Orthorhombic Rb2LiAgBr2Cl2 from first principles

Rb2LiAgBr2Cl2 was built from Cs2LiAgBr4 (P4mm) by replacing 50% of the Br by Cl in an ordered pattern, then replacing Cs by Rb.

The geometry is from PBEsol (VASP, 520 eV cutoff) under symmetry constraints. Single-point runs followed with the hybrid HSE06 (VASP). Values from the machine-learned potential PET-OMat-S follow a separate relaxation.

Computing times, on virtual CPUs of a shared AMD EPYC server
Method | k-points | One run
PBEsol (VASP) | 6×5×3 | 2.8 min on 1 CPU
r2SCAN (VASP) | 6×5×3 | 6 min on 1 CPU
CAM-B3LYP (VASP) | 3×3×2 | 3.7 min on 4 CPUs
HSE06 (VASP) | 3×3×2 | 3.2 min on 4 CPUs
PET-OMat-S | n/a | under 1 s on 1 CPU
One run is the wall time to compute the 8-atom cell from scratch, at fixed geometry with those k-points, plus any analysis of its bands, orbitals and charges, which differs between methods.

The formation energy's elemental references include the Br2 molecule. Optical values are for the mean permittivity over polarisations, from direct transitions, broadened by 0.1 eV or more, and lack excitons, local fields and phonons. They have a k-mesh of their own (10×8×6), which can leave them a few per cent off. For HSE06 they come from the transitions of PBEsol, all moved by the difference between the direct gaps, which can jump by a few tenths of an eV where that gap changes its k-point or its bands. The onset of absorption is not the band gap. In tests on known crystals, it was typically 23% too low in PBEsol and 8% too low in r2SCAN, but 9% too high with the hybrid HSE06.

{"space_group": "Pmm2 (No. 25)", "abc_angstrom": [4.401, 5.36, 9.878], "angles": [90, 90, 90], "sites": [["Li", "1a", 0, 0, 0.6159], ["Br", "1a", 0, 0, 0.3554], ["Cl", "1d", 0.5, 0.5, 0.0473], ["Cl", "1c", 0.5, 0, 0.7438], ["Br", "1b", 0, 0.5, 0.6376], ["Ag", "1d", 0.5, 0.5, 0.7964], ["Rb", "1a", 0, 0, 0.009], ["Rb", "1d", 0.5, 0.5, 0.3714]]}

Band gap (eV): PBEsol gives 2.20, HSE06 gives 3.72
Formation energy (eV/atom): PBEsol gives −1.495, PET-OMat-S gives −1.563
Volume per atom (Å³): PBEsol gives 29.13, PET-OMat-S gives 31.39
Onset of strong absorption (10 per μm), in eV: PBEsol gives 4.20, HSE06 gives 5.37

In PBEsol the gap is indirect; the valence edge is mainly Ag d and Cl p. CAM-B3LYP typically makes a semiconductor's gap 2.5 eV too wide. The hybrid CAM-B3LYP in the program VASP disagrees on the band gap, giving 6.63 eV.

At 0 K, PBEsol finds no imaginary vibration at the zone centre.